Relaxed structures: Ga2AlAs3

In Ga2AlAs3, one Ga atom in 8 (site 1 of 2) was replaced by Si, Zn or In. All runs used one cell of 24 atoms, in which the atoms and the lattice relaxed.

Ga2AlAs3 (C2221), relaxed in r2SCAN+SOC:
{"group": "C222_1", "cell": {"a": 5.674, "b": 16.991, "c": 5.676}, "sites": [["Al", "4b", 0, 0.4166, 0.75], ["As", "4a", 0.2498, 0.5, 0.5], ["As", "8c", 0.2497, 0.3334, 0.0002], ["Ga", "4b", 0, 0.0835, 0.75], ["Ga", "4b", 0, 0.2499, 0.25]]}

Si substituting for Ga (site 1 of 2) in Ga2AlAs3 (C2221), 1 in 8, relaxed in r2SCAN:
24
Lattice="5.696 0.0055 5.6899 -5.7259 -0.0025 5.7199 2.8495 -8.4068 -0.0098" pbc="T T T"
Ga 2.867 -6.99 1.43
Ga -0.006 -4.176 1.421
As 1.436 -5.572 2.877
As -1.443 -2.806 2.856
As 1.427 -0.006 2.854
Al 5.682 -6.982 4.247
Al -0.004 -7.022 4.292
Ga -2.869 -4.21 4.286
Si 2.841 -4.186 4.267
Ga -0.001 -1.419 4.262
As 7.098 -8.367 5.701
As -1.441 -5.622 5.704
As 4.236 -5.559 5.668
As 1.433 -2.852 5.682
As -4.3 -2.797 5.707
As -1.431 -0.038 5.719
Ga 2.812 -6.993 7.108
Ga -0.024 -4.217 7.129
Al -2.888 -1.419 7.148
Al 2.847 -1.401 7.111
As 4.26 -8.398 8.518
As 1.402 -5.609 8.552
As -1.467 -2.844 8.587
Ga -0.038 -1.371 9.998

Si substituting for Ga (site 1 of 2) in Ga2AlAs3 (C2221), 1 in 8, relaxed in PBEsol (doubtful: it relaxed to a cell whose proportions differ from the given one's by over 8%):
24
Lattice="5.6953 0.0057 5.6809 -5.7138 -0.0028 5.6993 2.846 -8.4081 -0.0068" pbc="T T T"
Ga 2.866 -6.989 1.43
Ga -0.002 -4.173 1.418
As -1.439 -2.806 2.848
As 1.425 -0.004 2.847
As 1.437 -5.574 2.869
Al 5.678 -6.982 4.241
Ga 0.003 -1.419 4.247
Al 0.001 -7.03 4.282
Si 2.841 -4.194 4.261
As 7.098 -8.362 5.695
As -1.436 -5.621 5.686
As 4.237 -5.56 5.664
As -4.289 -2.798 5.683
As 1.433 -2.847 5.666
As -1.419 -0.042 5.704
Ga 2.815 -6.997 7.092
Ga -0.018 -4.225 7.11
Al -2.878 -1.422 7.128
Al 2.852 -1.401 7.094
As 4.26 -8.4 8.499
As 1.411 -5.608 8.529
As -1.453 -2.84 8.569
Ga 2.834 -4.205 9.95
Ga -0.028 -1.367 9.977

Si substituting for Ga (site 1 of 2) in Ga2AlAs3 (C2221), 1 in 8, relaxed in r2SCAN+SOC:
24
Lattice="5.6971 0.0055 5.6914 -5.724 -0.0024 5.7183 2.8494 -8.4068 -0.0091" pbc="T T T"
Ga 2.867 -6.99 1.43
Ga -0.005 -4.177 1.422
As 1.437 -5.572 2.877
As -1.442 -2.805 2.856
As 1.427 -0.005 2.854
Al 5.683 -6.982 4.249
Al -0.003 -7.023 4.291
Ga -2.868 -4.209 4.286
Si 2.842 -4.187 4.268
Ga 0 -1.418 4.263
As 7.099 -8.367 5.702
As -1.439 -5.622 5.703
As 4.237 -5.558 5.67
As 1.434 -2.852 5.682
As -4.298 -2.796 5.706
As -1.43 -0.038 5.719
Ga 2.814 -6.993 7.109
Ga -0.022 -4.218 7.129
Al -2.886 -1.419 7.148
Al 2.849 -1.402 7.112
As 4.262 -8.398 8.519
As 1.405 -5.608 8.552
As -1.465 -2.843 8.586
Ga -0.035 -1.371 9.998

Zn substituting for Ga (site 1 of 2) in Ga2AlAs3 (C2221), 1 in 8, relaxed in r2SCAN:
24
Lattice="5.6539 -0.0125 5.6621 -5.6542 0.0102 5.6624 2.844 -8.5337 0.0016" pbc="T T T"
Ga 2.825 -7.109 1.422
As 1.438 -5.684 2.831
As -1.404 -2.844 2.829
As 1.411 -0.003 2.828
Al 0.019 -7.086 4.24
Ga -2.819 -4.261 4.249
Al 5.665 -7.118 4.265
Zn 2.837 -4.273 4.256
Ga 0.005 -1.425 4.268
As 1.428 -2.847 5.645
As 1.425 -8.513 5.659
As -1.402 -5.677 5.669
As 4.243 -5.695 5.651
As -4.237 -2.842 5.663
As 4.246 -0.029 5.652
Ga 2.86 -7.106 7.08
Ga 5.662 -4.303 7.08
Ga 0.009 -4.234 7.081
Al -2.811 -1.419 7.084
Al 2.815 -1.436 7.078
As 1.419 -5.687 8.486
As -1.423 -2.847 8.498
As 1.415 -0.004 8.503
Ga -0.001 -1.445 9.896

Zn substituting for Ga (site 1 of 2) in Ga2AlAs3 (C2221), 1 in 8, relaxed in PBEsol (doubtful: it relaxed to a cell whose proportions differ from the given one's by over 8%):
24
Lattice="5.646 -0.0128 5.654 -5.6466 0.0117 5.6545 2.8415 -8.5191 0.0007" pbc="T T T"
Ga 2.82 -7.096 1.419
As 1.444 -5.666 2.829
As -1.399 -2.839 2.826
As 1.406 -0.003 2.823
Al 0.021 -7.07 4.232
Ga -2.815 -4.254 4.243
Zn 2.833 -4.267 4.249
Al 5.658 -7.105 4.26
Ga 0.006 -1.422 4.263
As 1.427 -8.497 5.65
As 4.232 -5.678 5.639
As 1.431 -2.849 5.629
As 4.244 -0.03 5.644
As -1.399 -5.664 5.664
As -4.232 -2.837 5.654
Ga 2.858 -7.092 7.069
Ga 5.654 -4.298 7.07
Ga 0.01 -4.221 7.071
Al -2.806 -1.417 7.075
Al 2.81 -1.434 7.068
As 4.251 -8.522 8.492
As 1.418 -5.675 8.47
As -1.425 -2.85 8.493
Ga -0.002 -1.443 9.88

Zn substituting for Ga (site 1 of 2) in Ga2AlAs3 (C2221), 1 in 8, relaxed in r2SCAN+SOC:
24
Lattice="5.6495 -0.0061 5.6542 -5.6506 0.0061 5.6554 2.8341 -8.5482 -0.0003" pbc="T T T"
Ga 2.815 -7.121 1.416
As 1.431 -5.695 2.828
As -1.406 -2.85 2.826
As 1.41 -0.002 2.825
Al 0.011 -7.1 4.23
Ga -2.821 -4.271 4.242
Zn 2.829 -4.278 4.245
Al 5.655 -7.127 4.256
Ga 0.003 -1.426 4.261
As 4.235 -5.703 5.644
As 1.424 -2.849 5.64
As 4.244 -0.024 5.645
As 1.415 -8.528 5.651
As -1.406 -5.688 5.662
As -4.236 -2.85 5.657
Ga 2.85 -7.117 7.068
Ga 5.654 -4.302 7.069
Ga 0.004 -4.245 7.07
Al -2.811 -1.424 7.073
Al 2.811 -1.433 7.067
As 1.413 -5.696 8.475
As -1.424 -2.851 8.489
As 1.414 -0.001 8.493
Ga -0.003 -1.445 9.88

In substituting for Ga (site 1 of 2) in Ga2AlAs3 (C2221), 1 in 8, relaxed in r2SCAN:
24
Lattice="5.7113 0 5.7134 -5.7109 0 5.7131 2.8555 -8.5464 0.0001" pbc="T T T"
Ga 2.857 -7.147 1.399
Ga 0.001 -4.279 1.428
As 1.368 -5.776 2.784
As -1.428 -2.851 2.857
As 1.428 0 2.853
Al -0.024 -7.107 4.286
Al 5.736 -7.15 4.284
Ga -2.856 -4.275 4.285
In 2.856 -4.277 4.287
Ga -0.028 -1.397 4.284
As 1.41 -8.509 5.702
As -1.43 -5.686 5.719
As -4.278 -2.859 5.717
As 4.298 -0.037 5.698
As 4.352 -5.785 5.78
As 1.363 -2.762 5.776
Ga -0.001 -4.263 7.141
Al -2.857 -1.4 7.116
Ga 2.855 -7.143 7.171
Al 2.856 -1.404 7.167
As -1.369 -2.771 8.501
As 1.425 -5.695 8.57
As 1.432 0 8.602
Ga 0.028 -1.438 9.999

In substituting for Ga (site 1 of 2) in Ga2AlAs3 (C2221), 1 in 8, relaxed in PBEsol (doubtful: it relaxed to a cell whose proportions differ from the given one's by over 8%):
24
Lattice="5.706 0.0001 5.7077 -5.7058 -0.0001 5.7075 2.8528 -8.5284 0" pbc="T T T"
Ga 2.855 -7.133 1.396
Ga 0.001 -4.267 1.427
As 1.368 -5.762 2.778
As -1.427 -2.846 2.857
As 1.423 0 2.851
Al -0.024 -7.09 4.283
Al 5.731 -7.134 4.278
In 2.853 -4.269 4.283
Ga -0.029 -1.395 4.279
As 1.412 -8.49 5.697
As -1.431 -5.672 5.716
As -4.274 -2.856 5.71
As 4.297 -0.037 5.691
As 4.346 -5.772 5.777
As 1.361 -2.757 5.768
Ga -0.001 -4.255 7.134
Al -2.855 -1.397 7.109
Ga 2.852 -7.129 7.165
Al 2.855 -1.4 7.159
As -1.368 -2.767 8.495
As 1.424 -5.682 8.559
As 1.428 0 8.594
Ga 2.853 -4.267 9.989
Ga 0.028 -1.437 9.99

In substituting for Ga (site 1 of 2) in Ga2AlAs3 (C2221), 1 in 8, relaxed in r2SCAN+SOC:
24
Lattice="5.7109 0 5.7131 -5.7105 0 5.7127 2.8554 -8.546 0.0001" pbc="T T T"
Ga 2.857 -7.147 1.399
Ga 0.001 -4.279 1.428
As 1.368 -5.775 2.784
As -1.428 -2.851 2.857
As 1.428 0 2.853
Al -0.023 -7.107 4.286
Al 5.735 -7.149 4.283
Ga -2.856 -4.275 4.285
In 2.856 -4.276 4.287
Ga -0.028 -1.397 4.284
As 1.41 -8.509 5.702
As -1.43 -5.686 5.718
As -4.277 -2.859 5.717
As 4.297 -0.037 5.697
As 4.351 -5.785 5.779
As 1.363 -2.762 5.776
Ga -0.001 -4.263 7.141
Al -2.856 -1.4 7.116
Ga 2.855 -7.143 7.17
Al 2.856 -1.404 7.166
As -1.369 -2.771 8.501
As 1.425 -5.695 8.569
As 1.432 0 8.601
Ga 0.028 -1.438 9.998
